Relaxed structures: Rh2O3

In Rh2O3, one O atom in 24 (site 1 of 2) was replaced by P, S or Se. All runs used one cell of 40 atoms, in which the atoms and the lattice relaxed.

Rh2O3 (Pbcn), relaxed in r2SCAN:
{"group": "Pbcn", "cell": {"a": 7.266, "b": 5.183, "c": 5.389}, "sites": [["O", "4c", 0, 0.449, 0.75], ["O", "8d", 0.1512, 0.1062, 0.3871], ["Rh", "8d", 0.1063, 0.2497, 0.0307]]}

Rh2O3 (Pbcn), relaxed in PBEsol:
{"group": "Pbcn", "cell": {"a": 7.226, "b": 5.163, "c": 5.35}, "sites": [["O", "4c", 0, 0.4503, 0.75], ["O", "8d", 0.1514, 0.1069, 0.3872], ["Rh", "8d", 0.1072, 0.2498, 0.0303]]}

Rh2O3 (Pbcn), relaxed in r2SCAN0:
{"group": "Pbcn", "cell": {"a": 7.197, "b": 5.132, "c": 5.356}, "sites": [["O", "4c", 0, 0.4478, 0.75], ["O", "8d", 0.1509, 0.1055, 0.3868], ["Rh", "8d", 0.1046, 0.2495, 0.0319]]}

P substituting for O (site 1 of 2) in Rh2O3 (Pbcn), 1 in 24, spin-polarized, relaxed in r2SCAN:
{"group": "C2", "cell": {"a": 10.888, "b": 10.486, "c": 9.07, "beta": 126.51}, "sites": [["O", "2a", 0, 0.3523, 0], ["O", "2b", 0, 0.1521, 0.5], ["O", "2b", 0, 0.6496, 0.5], ["O", "4c", 0.0055, 0.4287, 0.6506], ["O", "4c", 0.0087, 0.9272, 0.65], ["O", "4c", 0.0932, 0.1865, 0.8471], ["O", "4c", 0.1112, 0.6755, 0.8509], ["O", "4c", 0.1453, 0.0722, 0.1515], ["O", "4c", 0.1476, 0.5702, 0.1541], ["O", "4c", 0.245, 0.3993, 0.999], ["O", "4c", 0.2456, 0.8225, 0.3542], ["O", "4c", 0.2459, 0.3221, 0.3514], ["O", "4c", 0.2498, 0.1004, 0.4991], ["P", "2a", 0, 0.8459, 0], ["Rh", "4c", 0.0568, 0.5004, 0.8939], ["Rh", "4c", 0.0599, 0.9983, 0.8914], ["Rh", "4c", 0.0857, 0.7496, 0.394], ["Rh", "4c", 0.0898, 0.2524, 0.3934], ["Rh", "4c", 0.1617, 0.9998, 0.6037], ["Rh", "4c", 0.1624, 0.5005, 0.6059], ["Rh", "4c", 0.1904, 0.2507, 0.1047], ["Rh", "4c", 0.2036, 0.744, 0.1172]]}

P substituting for O (site 1 of 2) in Rh2O3 (Pbcn), 1 in 24, spin-polarized, relaxed in PBEsol:
{"group": "C2", "cell": {"a": 10.81, "b": 10.448, "c": 9.007, "beta": 126.44}, "sites": [["O", "2a", 0, 0.3531, 0], ["O", "2b", 0, 0.1516, 0.5], ["O", "2b", 0, 0.6489, 0.5], ["O", "4c", 0.0054, 0.4292, 0.6507], ["O", "4c", 0.0087, 0.9274, 0.65], ["O", "4c", 0.093, 0.1864, 0.8475], ["O", "4c", 0.1112, 0.6759, 0.8508], ["O", "4c", 0.1451, 0.0717, 0.1516], ["O", "4c", 0.1477, 0.5699, 0.1544], ["O", "4c", 0.2446, 0.3985, 0.9986], ["O", "4c", 0.246, 0.3219, 0.3513], ["O", "4c", 0.2461, 0.8224, 0.3547], ["O", "4c", 0.2498, 0.1011, 0.4992], ["P", "2a", 0, 0.8452, 0], ["Rh", "4c", 0.0565, 0.5006, 0.8929], ["Rh", "4c", 0.0597, 0.9983, 0.8902], ["Rh", "4c", 0.0848, 0.7496, 0.3925], ["Rh", "4c", 0.0894, 0.2524, 0.3923], ["Rh", "4c", 0.1625, 0.9999, 0.6048], ["Rh", "4c", 0.1631, 0.5006, 0.6069], ["Rh", "4c", 0.1907, 0.2508, 0.1062], ["Rh", "4c", 0.2053, 0.744, 0.1195]]}

P substituting for O (site 1 of 2) in Rh2O3 (Pbcn), 1 in 24, spin-polarized, relaxed in r2SCAN0:
{"group": "C2", "cell": {"a": 10.824, "b": 10.363, "c": 9.007, "beta": 126.61}, "sites": [["O", "2a", 0, 0.3514, 0], ["O", "2b", 0, 0.1526, 0.5], ["O", "2b", 0, 0.6506, 0.5], ["O", "4c", 0.006, 0.4284, 0.6507], ["O", "4c", 0.0086, 0.927, 0.6493], ["O", "4c", 0.0936, 0.1853, 0.8481], ["O", "4c", 0.1111, 0.6756, 0.8516], ["O", "4c", 0.1447, 0.0713, 0.1509], ["O", "4c", 0.1475, 0.571, 0.1539], ["O", "4c", 0.2451, 0.823, 0.3538], ["O", "4c", 0.2455, 0.4003, 0.9998], ["O", "4c", 0.2457, 0.3225, 0.352], ["O", "4c", 0.2497, 0.5998, 0.5007], ["P", "2a", 0, 0.8451, 0], ["Rh", "4c", 0.0571, 0.5006, 0.8959], ["Rh", "4c", 0.0597, 0.9984, 0.8915], ["Rh", "4c", 0.0876, 0.7498, 0.3959], ["Rh", "4c", 0.0908, 0.2522, 0.395], ["Rh", "4c", 0.1604, 0.9998, 0.6021], ["Rh", "4c", 0.1609, 0.5003, 0.6043], ["Rh", "4c", 0.1903, 0.2503, 0.1036], ["Rh", "4c", 0.204, 0.7446, 0.1163]]}

P substituting for O (site 1 of 2) in Rh2O3 (Pbcn), 1 in 24, spin-polarized, relaxed in HSE06:
{"group": "C2", "cell": {"a": 10.827, "b": 10.424, "c": 9.024, "beta": 126.57}, "sites": [["O", "2a", 0, 0.3516, 0], ["O", "2b", 0, 0.152, 0.5], ["O", "2b", 0, 0.6496, 0.5], ["O", "4c", 0.0055, 0.4282, 0.65], ["O", "4c", 0.0084, 0.927, 0.6495], ["O", "4c", 0.095, 0.1879, 0.8471], ["O", "4c", 0.1108, 0.6749, 0.8512], ["O", "4c", 0.1449, 0.0728, 0.1509], ["O", "4c", 0.1474, 0.5696, 0.1533], ["O", "4c", 0.244, 0.8224, 0.3522], ["O", "4c", 0.246, 0.3223, 0.3524], ["O", "4c", 0.2463, 0.3995, 0.9994], ["O", "4c", 0.2498, 0.6001, 0.5006], ["P", "2a", 0, 0.8483, 0], ["Rh", "4c", 0.0573, 0.4996, 0.8954], ["Rh", "4c", 0.0597, 0.9999, 0.892], ["Rh", "4c", 0.0871, 0.7496, 0.3954], ["Rh", "4c", 0.0908, 0.2525, 0.3956], ["Rh", "4c", 0.1605, 0.9994, 0.6022], ["Rh", "4c", 0.1613, 0.5002, 0.6047], ["Rh", "4c", 0.1907, 0.2508, 0.1036], ["Rh", "4c", 0.2021, 0.7423, 0.1145]]}

S substituting for O (site 1 of 2) in Rh2O3 (Pbcn), 1 in 24, relaxed in r2SCAN:
{"group": "C2", "cell": {"a": 10.896, "b": 10.449, "c": 9.063, "beta": 126.41}, "sites": [["O", "2a", 0, 0.3516, 0], ["O", "2b", 0, 0.1514, 0.5], ["O", "2b", 0, 0.6503, 0.5], ["O", "4c", 0.006, 0.4286, 0.6505], ["O", "4c", 0.0074, 0.9278, 0.6499], ["O", "4c", 0.0979, 0.1826, 0.8472], ["O", "4c", 0.1109, 0.6762, 0.8505], ["O", "4c", 0.1448, 0.0732, 0.1519], ["O", "4c", 0.1475, 0.5703, 0.1535], ["O", "4c", 0.245, 0.3221, 0.3509], ["O", "4c", 0.2461, 0.4008, 0.9993], ["O", "4c", 0.2471, 0.822, 0.3547], ["O", "4c", 0.2498, 0.5999, 0.5], ["Rh", "4c", 0.0567, 0.0007, 0.8908], ["Rh", "4c", 0.057, 0.5005, 0.8941], ["Rh", "4c", 0.0866, 0.7499, 0.3943], ["Rh", "4c", 0.089, 0.2513, 0.394], ["Rh", "4c", 0.1618, 0.9995, 0.6046], ["Rh", "4c", 0.1619, 0.5004, 0.6054], ["Rh", "4c", 0.1911, 0.2509, 0.1056], ["Rh", "4c", 0.2057, 0.745, 0.1162], ["S", "2a", 0, 0.8435, 0]]}

S substituting for O (site 1 of 2) in Rh2O3 (Pbcn), 1 in 24, relaxed in PBEsol:
{"group": "C2", "cell": {"a": 10.817, "b": 10.408, "c": 9.003, "beta": 126.36}, "sites": [["O", "2a", 0, 0.3522, 0], ["O", "2b", 0, 0.151, 0.5], ["O", "2b", 0, 0.6495, 0.5], ["O", "4c", 0.0059, 0.4289, 0.6507], ["O", "4c", 0.0075, 0.928, 0.6498], ["O", "4c", 0.0976, 0.1828, 0.8471], ["O", "4c", 0.1106, 0.6766, 0.85], ["O", "4c", 0.1451, 0.0729, 0.1522], ["O", "4c", 0.1474, 0.5699, 0.1537], ["O", "4c", 0.245, 0.3218, 0.3508], ["O", "4c", 0.2458, 0.4001, 0.999], ["O", "4c", 0.2469, 0.8219, 0.3549], ["O", "4c", 0.2498, 0.6006, 0.4999], ["Rh", "4c", 0.0565, 0.0005, 0.8899], ["Rh", "4c", 0.0565, 0.5006, 0.893], ["Rh", "4c", 0.0857, 0.7498, 0.393], ["Rh", "4c", 0.0886, 0.2513, 0.3932], ["Rh", "4c", 0.1626, 0.9996, 0.6056], ["Rh", "4c", 0.1627, 0.5005, 0.6064], ["Rh", "4c", 0.1914, 0.251, 0.1068], ["Rh", "4c", 0.2061, 0.7451, 0.1175], ["S", "2a", 0, 0.8439, 0]]}

S substituting for O (site 1 of 2) in Rh2O3 (Pbcn), 1 in 24, relaxed in r2SCAN0:
{"group": "C2", "cell": {"a": 10.828, "b": 10.345, "c": 8.989, "beta": 126.49}, "sites": [["O", "2a", 0, 0.3511, 0], ["O", "2b", 0, 0.1517, 0.5], ["O", "2b", 0, 0.6513, 0.5], ["O", "4c", 0.006, 0.4282, 0.6501], ["O", "4c", 0.0073, 0.9275, 0.6496], ["O", "4c", 0.0976, 0.1826, 0.8473], ["O", "4c", 0.1115, 0.6759, 0.8515], ["O", "4c", 0.1437, 0.073, 0.1511], ["O", "4c", 0.1476, 0.5707, 0.1532], ["O", "4c", 0.2451, 0.3225, 0.3519], ["O", "4c", 0.2467, 0.8223, 0.3537], ["O", "4c", 0.2468, 0.4014, 0.9995], ["O", "4c", 0.2496, 0.5993, 0.4999], ["Rh", "4c", 0.0568, 0.0013, 0.8918], ["Rh", "4c", 0.0574, 0.5004, 0.8959], ["Rh", "4c", 0.0883, 0.7501, 0.3958], ["Rh", "4c", 0.0903, 0.2513, 0.3958], ["Rh", "4c", 0.1604, 0.9995, 0.6029], ["Rh", "4c", 0.1605, 0.5002, 0.604], ["Rh", "4c", 0.1906, 0.2508, 0.104], ["Rh", "4c", 0.206, 0.7444, 0.1145], ["S", "2a", 0, 0.8426, 0]]}

S substituting for O (site 1 of 2) in Rh2O3 (Pbcn), 1 in 24, relaxed in HSE06:
{"group": "C2", "cell": {"a": 10.849, "b": 10.378, "c": 9.014, "beta": 126.46}, "sites": [["O", "2a", 0, 0.3513, 0], ["O", "2b", 0, 0.1516, 0.5], ["O", "2b", 0, 0.651, 0.5], ["O", "4c", 0.0059, 0.4284, 0.6501], ["O", "4c", 0.0072, 0.9277, 0.6495], ["O", "4c", 0.0976, 0.1826, 0.8473], ["O", "4c", 0.1114, 0.676, 0.8516], ["O", "4c", 0.1439, 0.0729, 0.151], ["O", "4c", 0.1476, 0.5705, 0.1531], ["O", "4c", 0.2452, 0.3224, 0.3518], ["O", "4c", 0.2467, 0.4011, 0.9994], ["O", "4c", 0.2468, 0.8223, 0.3538], ["O", "4c", 0.2496, 0.5996, 0.4999], ["Rh", "4c", 0.0568, 0.0013, 0.8918], ["Rh", "4c", 0.0574, 0.5004, 0.8958], ["Rh", "4c", 0.0881, 0.7502, 0.3956], ["Rh", "4c", 0.0902, 0.2514, 0.3957], ["Rh", "4c", 0.1605, 0.9995, 0.6031], ["Rh", "4c", 0.1607, 0.5002, 0.604], ["Rh", "4c", 0.1906, 0.2507, 0.1041], ["Rh", "4c", 0.2059, 0.7444, 0.1146], ["S", "2a", 0, 0.843, 0]]}

Se substituting for O (site 1 of 2) in Rh2O3 (Pbcn), 1 in 24, relaxed in r2SCAN:
{"group": "C2", "cell": {"a": 10.965, "b": 10.484, "c": 9.07, "beta": 126.36}, "sites": [["O", "2a", 0, 0.353, 0], ["O", "2b", 0, 0.152, 0.5], ["O", "2b", 0, 0.6507, 0.5], ["O", "4c", 0.0052, 0.4289, 0.6498], ["O", "4c", 0.0081, 0.9282, 0.6496], ["O", "4c", 0.0927, 0.185, 0.8463], ["O", "4c", 0.1143, 0.6748, 0.8515], ["O", "4c", 0.1438, 0.0734, 0.1514], ["O", "4c", 0.1503, 0.5692, 0.1547], ["O", "4c", 0.2447, 0.4012, 0.9991], ["O", "4c", 0.2463, 0.3222, 0.3528], ["O", "4c", 0.2488, 0.822, 0.3555], ["O", "4c", 0.2493, 0.6001, 0.4996], ["Rh", "4c", 0.0574, 0.5005, 0.8943], ["Rh", "4c", 0.0582, 0.003, 0.8893], ["Rh", "4c", 0.0857, 0.75, 0.3934], ["Rh", "4c", 0.0908, 0.252, 0.3951], ["Rh", "4c", 0.1613, 0.9993, 0.6036], ["Rh", "4c", 0.1617, 0.5007, 0.6054], ["Rh", "4c", 0.1896, 0.2515, 0.1063], ["Rh", "4c", 0.2147, 0.741, 0.1212], ["Se", "2a", 0, 0.8385, 0]]}

Se substituting for O (site 1 of 2) in Rh2O3 (Pbcn), 1 in 24, relaxed in PBEsol:
{"group": "C2", "cell": {"a": 10.886, "b": 10.442, "c": 9.006, "beta": 126.28}, "sites": [["O", "2a", 0, 0.3537, 0], ["O", "2b", 0, 0.1515, 0.5], ["O", "2b", 0, 0.6499, 0.5], ["O", "4c", 0.005, 0.4293, 0.6499], ["O", "4c", 0.0083, 0.9285, 0.6496], ["O", "4c", 0.0922, 0.1852, 0.8461], ["O", "4c", 0.1139, 0.6752, 0.8508], ["O", "4c", 0.144, 0.073, 0.1516], ["O", "4c", 0.1502, 0.5688, 0.155], ["O", "4c", 0.2443, 0.4004, 0.9988], ["O", "4c", 0.2464, 0.3218, 0.3528], ["O", "4c", 0.2488, 0.8219, 0.3556], ["O", "4c", 0.2492, 0.6008, 0.4994], ["Rh", "4c", 0.0568, 0.5006, 0.8931], ["Rh", "4c", 0.0582, 0.0028, 0.8883], ["Rh", "4c", 0.0844, 0.7499, 0.3917], ["Rh", "4c", 0.0905, 0.252, 0.3943], ["Rh", "4c", 0.162, 0.9993, 0.6046], ["Rh", "4c", 0.1625, 0.5009, 0.6066], ["Rh", "4c", 0.19, 0.2516, 0.1076], ["Rh", "4c", 0.2158, 0.7411, 0.1229], ["Se", "2a", 0, 0.8385, 0]]}

Se substituting for O (site 1 of 2) in Rh2O3 (Pbcn), 1 in 24, relaxed in r2SCAN0:
{"group": "C2", "cell": {"a": 10.892, "b": 10.38, "c": 8.999, "beta": 126.43}, "sites": [["O", "2a", 0, 0.3523, 0], ["O", "2b", 0, 0.1522, 0.5], ["O", "2b", 0, 0.6518, 0.5], ["O", "4c", 0.0053, 0.4285, 0.6494], ["O", "4c", 0.0079, 0.9278, 0.6493], ["O", "4c", 0.0926, 0.1849, 0.8465], ["O", "4c", 0.1149, 0.6746, 0.8526], ["O", "4c", 0.1428, 0.0733, 0.1507], ["O", "4c", 0.1502, 0.5695, 0.1542], ["O", "4c", 0.2454, 0.4018, 0.9994], ["O", "4c", 0.2464, 0.3227, 0.3537], ["O", "4c", 0.248, 0.8225, 0.3545], ["O", "4c", 0.249, 0.5996, 0.4995], ["Rh", "4c", 0.0578, 0.5003, 0.896], ["Rh", "4c", 0.058, 0.0034, 0.8905], ["Rh", "4c", 0.0876, 0.7502, 0.3953], ["Rh", "4c", 0.0919, 0.252, 0.3968], ["Rh", "4c", 0.1598, 0.9993, 0.602], ["Rh", "4c", 0.1603, 0.5005, 0.6039], ["Rh", "4c", 0.1891, 0.2513, 0.1044], ["Rh", "4c", 0.2143, 0.7407, 0.119], ["Se", "2a", 0, 0.8379, 0]]}

Se substituting for O (site 1 of 2) in Rh2O3 (Pbcn), 1 in 24, relaxed in HSE06:
{"group": "C2", "cell": {"a": 10.916, "b": 10.413, "c": 9.023, "beta": 126.4}, "sites": [["O", "2a", 0, 0.3525, 0], ["O", "2b", 0, 0.1521, 0.5], ["O", "2b", 0, 0.6515, 0.5], ["O", "4c", 0.0052, 0.4286, 0.6493], ["O", "4c", 0.0078, 0.928, 0.6492], ["O", "4c", 0.0926, 0.1849, 0.8464], ["O", "4c", 0.1148, 0.6747, 0.8527], ["O", "4c", 0.1429, 0.0731, 0.1506], ["O", "4c", 0.1503, 0.5694, 0.1542], ["O", "4c", 0.2453, 0.4014, 0.9994], ["O", "4c", 0.2465, 0.3225, 0.3536], ["O", "4c", 0.2482, 0.8224, 0.3546], ["O", "4c", 0.249, 0.5999, 0.4995], ["Rh", "4c", 0.0579, 0.5003, 0.896], ["Rh", "4c", 0.0581, 0.0033, 0.8904], ["Rh", "4c", 0.0874, 0.7503, 0.3951], ["Rh", "4c", 0.0918, 0.2521, 0.3967], ["Rh", "4c", 0.1599, 0.9993, 0.6022], ["Rh", "4c", 0.1604, 0.5006, 0.6039], ["Rh", "4c", 0.1891, 0.2513, 0.1045], ["Rh", "4c", 0.2144, 0.7406, 0.1192], ["Se", "2a", 0, 0.8381, 0]]}
